Orthorhombic Ca2MnNi2 from first principles

This crystal was built from Ca2MnIr2 (Immm) by replacing Ir by Ni.

The DFT code relaxed the cell in PBEsol, with the DFT code's soft PAW datasets, plane waves to 420 eV, Gaussian smearing of 0.1 eV. A copy was also relaxed with the hybrid HSE06 and the machine-learned potential MACE-MPA-0.

Computing times, on virtual CPUs of a shared AMD EPYC server
Method | k-points | One run
PBEsol | 11×11×11 | 2 min on 1 CPU
r2SCAN | 11×11×11 | 62 s on 2 CPUs
HSE06 | 9×9×9 | 50 s on 16 CPUs
MACE-MPA-0 | n/a | under 1 s on 1 CPU
PBEsol+DMFT (w2dynamics) | 10×10×10 | not given
One run is the wall time to compute the 5-atom cell from scratch, at fixed geometry with those k-points, plus any analysis of its bands, orbitals and charges, which differs between methods. DMFT's k-points and times are for primitive cells, which can have fewer atoms, and one run covers its bands and all the iterations of its loop.

The formation energy's elemental references include antiferromagnetic fcc Mn. HSE06 tends to make a metal's bands too wide and its moments too large, so a GGA is often nearer to measurement. The density of states is a broadened average over interpolated bands, and can be 20% or more from the value at the Fermi level itself. Bulk Ca2MnNi2 was computed with parallel spins. At its relaxed geometry under PBEsol, the lower of two antiparallel starts ends about 30 meV per magnetic atom lower, so the moment, gap and stability given are not the ground state's.

Formation energy (eV/atom): PBEsol gives 0.021, HSE06 gives −0.093, MACE-MPA-0 gives −0.062
Spin moment per atom (μB): PBEsol gives 0.78, HSE06 gives 0.96
Volume per atom (Å³): PBEsol gives 18.58, HSE06 gives 20.39, MACE-MPA-0 gives 19.71
Bulk modulus (GPa): PBEsol gives 63, MACE-MPA-0 gives 43
Density of states at E_F (states/eV per atom): PBEsol gives 0.76, HSE06 gives 0.36
Shear modulus (GPa): PBEsol gives 32, MACE-MPA-0 gives 27

It has no band gap in PBEsol. It has none in HSE06 either. Dynamical mean-field theory (PBEsol+DMFT in w2dynamics; U = 6 eV and J = 0.76 eV on Mn d; U = 8.5 eV and J = 0.93 eV on Ni d) describes the paramagnet at 600 K. Such results depend on U and J. The paramagnet is a bad metal, in which d electrons of Mn scatter too strongly to form quasiparticles, so it has no mass enhancement. It has unscreened d moments of up to 3.5 μB.

At 0 K, PBEsol finds no imaginary vibration at the zone centre. In PBEsol it is unstable against its elements.

The crystal is orthorhombic (Immm). Its primitive cell in extended XYZ format, in Å:
5
Lattice="-2.0101 2.6025 4.4404 2.0101 -2.6025 4.4404 2.0101 2.6025 -4.4404" pbc="T T T"
Ca 0 0 2.663
Ca 0 0 6.218
Mn 2.01 0 0
Ni 0 1.351 0
Ni 0 3.854 0